Monoclinic Sr2CaMoO6 from first principles

Sr2CaMoO6 was built from Ba2CaMoO6 (C2/m) by replacing Ba by Sr.

Method
The geometry is from HSE06 (our DFT code, 420 eV cutoff) under symmetry constraints. Values from r2SCAN (our DFT code) and the machine-learned potential SevenNet-0+D3(BJ) follow a separate relaxation.

Computing times, on virtual CPUs of a shared AMD EPYC server
Method | k-points | One run
HSE06 (our DFT code) | 6×6×6 | 47 s on 4 CPUs
r2SCAN (our DFT code) | 6×6×6 | 73 s on 1 CPU
revTPSS (VASP) | 6×6×6 | not given
HISS (our DFT code) | 3×3×3 | 31 s on 1 CPU
HSE06+BSE (VASP) | 5×5×5 | not given
SevenNet-0+D3(BJ) | n/a | under 1 s on 1 CPU
One run is the wall time to compute the 10-atom cell from scratch, at fixed geometry with those k-points, plus any analysis of its bands, orbitals and charges, which differs between methods. Semilocal runs correct the energies, forces and stresses of HISS (our DFT code) for a coarse k-mesh, and a single run's time leaves them out. The time of a method with +BSE in its name includes its semilocal bands and screening, but not the run whose gap it borrows.

A machine-learned potential finds that this structure, once disturbed, distorts and gains at least 10 meV per atom.

Properties
Method | Band gap (eV) | Formation energy (eV/atom) | Volume per atom (Å³) | Bulk modulus (GPa)
HSE06 | 3.76 | −2.700 | 13.76 | n/a
r2SCAN | 2.67 | −2.925 | 13.82 | n/a
SevenNet-0+D3(BJ) | n/a | n/a | 14.03 | 113

Excitons were added by the Bethe-Salpeter equation (HSE06+BSE, in VASP), on r2SCAN bands moved rigidly to the gap of HSE06. In tests, such excitons' binding energies lay 10 to 90% above those of published calculations. The ions are held still. In a polar crystal their screening weakens the real binding, at times severalfold if it is well under 1 eV. HSE06's gap is often 1 to 3 eV too narrow in a wide-gap crystal, and about 1 eV in a thin film, which puts the excitons too low by as much, and an index up to 15% too high. In HSE06+BSE, the lowest direct exciton's binding energy is 1.23 eV and the lowest bright exciton's energy is 3.07 eV. The binding energy counts from the smallest direct gap, and that exciton is dark or weak.

Experiment
A sample of this composition has been made, with a cell that fits P21/c (Prior et al., 2005).

Stability
At 0 K, HSE06 finds no imaginary vibration at the zone centre, though SevenNet-0+D3(BJ) finds it unstable, with imaginary vibration in a supercell of 80 atoms (down to 73i cm⁻¹).

Structure
The crystal is monoclinic (C2/m). Its primitive cell in JSON:
{"lattice_angstrom": [[4.9658, -2.8878, 0.0097], [4.9658, 2.8878, 0.0097], [-3.3255, 0.0, 4.7915]], "species": ["O", "O", "O", "O", "O", "O", "Ca", "Mo", "Sr", "Sr"], "fractional": [[0.2772, 0.2772, 0.1877], [0.7228, 0.7228, 0.8123], [0.7823, 0.3188, 0.3266], [0.2177, 0.6812, 0.6734], [0.6812, 0.2177, 0.6734], [0.3188, 0.7823, 0.3266], [0.0, 0.0, 0.0], [0.5, 0.5, 0.5], [0.2471, 0.2471, 0.7328], [0.7529, 0.7529, 0.2672]]}